Relaxed structures: Nb4TiCN4

Hydrostatic pressure was applied to Nb4TiCN4. The atoms and the lattice relaxed at each pressure.

Nb4TiCN4 (R3m), unstable to distortion according to a learned potential, relaxed in r2SCAN:
{"group": "R3m", "cell": {"a": 3.097, "c": 38.351}, "sites": [["C", "3a", 0, 0, 0.401], ["N", "3a", 0, 0, 0.1975], ["N", "3a", 0, 0, 0.5984], ["N", "3a", 0, 0, 0.8027], ["N", "3a", 0, 0, 0.9996], ["Nb", "3a", 0, 0, 0.1001], ["Nb", "3a", 0, 0, 0.2991], ["Nb", "3a", 0, 0, 0.7025], ["Nb", "3a", 0, 0, 0.8976], ["Ti", "3a", 0, 0, 0.5015]]}

Nb4TiCN4 (R3m), unstable to distortion according to a learned potential, relaxed in r2SCAN+D3(BJ)-ATM:
{"group": "R3m", "cell": {"a": 3.09, "c": 38.27}, "sites": [["C", "3a", 0, 0, 0.599], ["N", "3a", 0, 0, 0.0004], ["N", "3a", 0, 0, 0.1973], ["N", "3a", 0, 0, 0.4016], ["N", "3a", 0, 0, 0.8025], ["Nb", "3a", 0, 0, 0.1024], ["Nb", "3a", 0, 0, 0.2976], ["Nb", "3a", 0, 0, 0.7009], ["Nb", "3a", 0, 0, 0.8999], ["Ti", "3a", 0, 0, 0.4985]]}

Nb4TiCN4 (R3m), at 2.5 GPa, relaxed in r2SCAN:
{"group": "R3m", "cell": {"a": 3.089, "c": 38.236}, "sites": [["C", "3a", 0, 0, 0.599], ["N", "3a", 0, 0, 0.0004], ["N", "3a", 0, 0, 0.1972], ["N", "3a", 0, 0, 0.4016], ["N", "3a", 0, 0, 0.8025], ["Nb", "3a", 0, 0, 0.1024], ["Nb", "3a", 0, 0, 0.2976], ["Nb", "3a", 0, 0, 0.7009], ["Nb", "3a", 0, 0, 0.8998], ["Ti", "3a", 0, 0, 0.4985]]}

Nb4TiCN4 (R3m), at 2.5 GPa, relaxed in PBE:
{"group": "R3m", "cell": {"a": 3.097, "c": 38.276}, "sites": [["C", "3a", 0, 0, 0.401], ["N", "3a", 0, 0, 0.1976], ["N", "3a", 0, 0, 0.5985], ["N", "3a", 0, 0, 0.8027], ["N", "3a", 0, 0, 0.9996], ["Nb", "3a", 0, 0, 0.1003], ["Nb", "3a", 0, 0, 0.2992], ["Nb", "3a", 0, 0, 0.7021], ["Nb", "3a", 0, 0, 0.8978], ["Ti", "3a", 0, 0, 0.5012]]}

Nb4TiCN4 (R3m), at 2.5 GPa, relaxed in r2SCAN+D3(BJ)-ATM:
{"group": "R3m", "cell": {"a": 3.082, "c": 38.173}, "sites": [["C", "3a", 0, 0, 0.599], ["N", "3a", 0, 0, 0.0003], ["N", "3a", 0, 0, 0.1972], ["N", "3a", 0, 0, 0.4016], ["N", "3a", 0, 0, 0.8026], ["Nb", "3a", 0, 0, 0.1024], ["Nb", "3a", 0, 0, 0.2977], ["Nb", "3a", 0, 0, 0.7008], ["Nb", "3a", 0, 0, 0.8998], ["Ti", "3a", 0, 0, 0.4986]]}

Nb4TiCN4 (R3m), at 5 GPa, relaxed in r2SCAN:
{"group": "R3m", "cell": {"a": 3.081, "c": 38.151}, "sites": [["C", "3a", 0, 0, 0.401], ["N", "3a", 0, 0, 0.1974], ["N", "3a", 0, 0, 0.5984], ["N", "3a", 0, 0, 0.8028], ["N", "3a", 0, 0, 0.9997], ["Nb", "3a", 0, 0, 0.1002], ["Nb", "3a", 0, 0, 0.2991], ["Nb", "3a", 0, 0, 0.7023], ["Nb", "3a", 0, 0, 0.8976], ["Ti", "3a", 0, 0, 0.5014]]}

Nb4TiCN4 (R3m), at 5 GPa, relaxed in PBE:
{"group": "R3m", "cell": {"a": 3.089, "c": 38.169}, "sites": [["C", "3a", 0, 0, 0.599], ["N", "3a", 0, 0, 0.0004], ["N", "3a", 0, 0, 0.1973], ["N", "3a", 0, 0, 0.4015], ["N", "3a", 0, 0, 0.8024], ["Nb", "3a", 0, 0, 0.1022], ["Nb", "3a", 0, 0, 0.298], ["Nb", "3a", 0, 0, 0.7008], ["Nb", "3a", 0, 0, 0.8996], ["Ti", "3a", 0, 0, 0.4988]]}

Nb4TiCN4 (R3m), at 5 GPa, relaxed in r2SCAN+D3(BJ)-ATM:
{"group": "R3m", "cell": {"a": 3.074, "c": 38.072}, "sites": [["C", "3a", 0, 0, 0.599], ["N", "3a", 0, 0, 0.0003], ["N", "3a", 0, 0, 0.1972], ["N", "3a", 0, 0, 0.4016], ["N", "3a", 0, 0, 0.8026], ["Nb", "3a", 0, 0, 0.1024], ["Nb", "3a", 0, 0, 0.2977], ["Nb", "3a", 0, 0, 0.7008], ["Nb", "3a", 0, 0, 0.8997], ["Ti", "3a", 0, 0, 0.4986]]}

Nb4TiCN4 (R3m), at 7.5 GPa, relaxed in r2SCAN:
{"group": "R3m", "cell": {"a": 3.073, "c": 38.04}, "sites": [["C", "3a", 0, 0, 0.599], ["N", "3a", 0, 0, 0.0003], ["N", "3a", 0, 0, 0.1972], ["N", "3a", 0, 0, 0.4016], ["N", "3a", 0, 0, 0.8026], ["Nb", "3a", 0, 0, 0.1024], ["Nb", "3a", 0, 0, 0.2977], ["Nb", "3a", 0, 0, 0.7009], ["Nb", "3a", 0, 0, 0.8997], ["Ti", "3a", 0, 0, 0.4986]]}

Nb4TiCN4 (R3m), at 7.5 GPa, relaxed in PBE:
{"group": "R3m", "cell": {"a": 3.08, "c": 38.071}, "sites": [["C", "3a", 0, 0, 0.599], ["N", "3a", 0, 0, 0.0004], ["N", "3a", 0, 0, 0.1972], ["N", "3a", 0, 0, 0.4015], ["N", "3a", 0, 0, 0.8024], ["Nb", "3a", 0, 0, 0.1022], ["Nb", "3a", 0, 0, 0.298], ["Nb", "3a", 0, 0, 0.7008], ["Nb", "3a", 0, 0, 0.8995], ["Ti", "3a", 0, 0, 0.4988]]}

Nb4TiCN4 (R3m), at 7.5 GPa, relaxed in r2SCAN+D3(BJ)-ATM:
{"group": "R3m", "cell": {"a": 3.067, "c": 37.983}, "sites": [["C", "3a", 0, 0, 0.599], ["N", "3a", 0, 0, 0.0003], ["N", "3a", 0, 0, 0.1971], ["N", "3a", 0, 0, 0.4016], ["N", "3a", 0, 0, 0.8026], ["Nb", "3a", 0, 0, 0.1024], ["Nb", "3a", 0, 0, 0.2978], ["Nb", "3a", 0, 0, 0.7008], ["Nb", "3a", 0, 0, 0.8997], ["Ti", "3a", 0, 0, 0.4986]]}
